Relaxed structures: K2WCl6

In K2WCl6, a fraction x of the Cl atoms was replaced by Br. Every composition used one cell of 9 atoms with 6 of these sites, and the atoms and the lattice relaxed.

K2WBr6 (Fm-3m), unstable to distortion according to a learned potential, relaxed in PBE (VASP):
{"group": "Fm-3m", "cell": {"a": 10.559}, "sites": [["Br", "24e", 0, 0, 0.2406], ["K", "8c", 0.25, 0.25, 0.25], ["W", "4a", 0, 0, 0]]}
